Crystal record: Hg2MnAs2O9 (I4cm)

The starting structure is that of Zn2VP2O9 (I4cm), with V replaced by Mn, Zn replaced by Hg, and P replaced by As.

Method
VASP relaxed the atoms and the lattice in PBE+U, with PBE PAW potentials (O, Mn_pv, As, Hg), a 520 eV cutoff, Gaussian smearing of 0.05 eV, U = 3.9 eV on Mn d and 4×4×4 k-points along the computed cell's own vectors. r2SCAN was run once at that geometry, with no U, from the same starting spins. The spins are collinear and spin–orbit coupling is left out, so no moment has an orbital part. An atom's moment is the part within a sphere round it, so the atoms' moments needn't add up to the cell's. In a test, such moments on V to Ni lay typically 0.2 to 0.4 μB from measured ordered moments. In a test, a search of spin orders like the one below ended with antiparallel spins for three in four known antiferromagnets, and with parallel ones for seven in eight ferromagnets.

Computing times, on virtual CPUs of a shared Intel Xeon server
Method | k-points | Work | Runs | Total CPU time
PBE+U (VASP) | 4×4×4 | 1 cell of 28 atoms, relaxed | 3 | 2.5 h
r2SCAN (VASP) | 4×4×4 | 1 cell of 28 atoms, fixed geometry | 1 | 2 h
A total includes any relaxation, mostly from another method's geometry, and further runs for band edges, spin states, other properties or references, whose cells and meshes can differ.

A machine-learned potential finds that the relaxed structure, once disturbed, distorts and gains about 96 meV per atom or more. The PBE+U formation energy is against the pure elements, each relaxed by the same method but with no U on Mn. It includes the fitted corrections of Wang et al. (2021) that the Materials Project uses: −0.687 eV for each O and −1.668 eV for each Mn. In a test on known compounds, such values lay typically 0.05 eV per atom from measured enthalpies, and over 0.18 in one case of ten. It doesn't show whether the crystal is stable against other compounds.

Structure
The crystal is tetragonal, I4cm (No. 108), with a = 9.145 Å, c = 10.936 Å. These and the sites are of the conventional cell, and the computed one has 28 atoms.

Element | Site | Position | Spin moment in PBE+U (μB) | Spin moment in r2SCAN (μB)
O | 4a | 0, 0, 0.0567 | 0.10 | 0.26
O | 8c | 0.3850, 0.1150, 0.2551 | 0.00 | 0.00
O | 16d | 0.1239, 0.1703, 0.3701 | −0.02 | −0.01
O | 8c | 0.1103, 0.3897, 0.0142 | 0.01 | 0.01
Mn | 4a | 0, 0, 0.4039 | 2.82 | 2.55
As | 8c | 0.3143, 0.1857, 0.3886 | 0.01 | 0.01
Hg | 8c | 0.1386, 0.3614, 0.2080 | 0.00 | 0.00

Results
Net spin moment of the 28-atom cell: PBE+U gives 6.00 μB, r2SCAN gives 6.00 μB
Formation energy: PBE+U gives −1.254 eV/atom
Volume: PBE+U gives 16.33 Å³ per atom

In PBE+U the state given has parallel spins, and a gap at the computed k-points. Its spins started with sizes of 5 μB on Mn. The crystal was first relaxed from a start with parallel spins, and one other pattern of signs was then tried at that geometry. The first state is the one given. The other had antiparallel spins that cancel, and lay 9 meV per atom of Mn above it. So small a difference leaves the true order open. The relaxation kept the symmetry of the atoms and their starting spins. Any distortions of under 0.02 Å were then averaged out.